Relaxed structures: ZnSe

Biaxial strain was applied to ZnSe in the (001) plane. Positive strain is tensile. The atoms and the rest of the lattice relaxed, so that the only stress is the imposed one.

ZnSe (F-43m), -3% biaxial strain in the (001) plane, relaxed in PBEsol (Quantum ESPRESSO):
{"group": "I-4m2", "cell": {"a": 3.862, "c": 5.829}, "sites": [["Se", "2d", 0, 0.5, 0.75], ["Zn", "2b", 0, 0, 0.5]]}

ZnSe (F-43m), -1.5% biaxial strain in the (001) plane, relaxed in PBEsol (Quantum ESPRESSO):
{"group": "I-4m2", "cell": {"a": 3.921, "c": 5.73}, "sites": [["Se", "2d", 0, 0.5, 0.75], ["Zn", "2b", 0, 0, 0.5]]}

ZnSe (F-43m), +3% biaxial strain in the (001) plane, relaxed in PBEsol (Quantum ESPRESSO):
{"group": "I-4m2", "cell": {"a": 4.101, "c": 5.422}, "sites": [["Se", "2d", 0, 0.5, 0.75], ["Zn", "2b", 0, 0, 0.5]]}

ZnSe (F-43m), +3% biaxial strain in the (001) plane, other dimensions held, relaxed in PBEsol (Quantum ESPRESSO):
{"group": "I-4m2", "cell": {"a": 4.101, "c": 5.63}, "sites": [["Se", "2d", 0, 0.5, 0.75], ["Zn", "2b", 0, 0, 0.5]]}
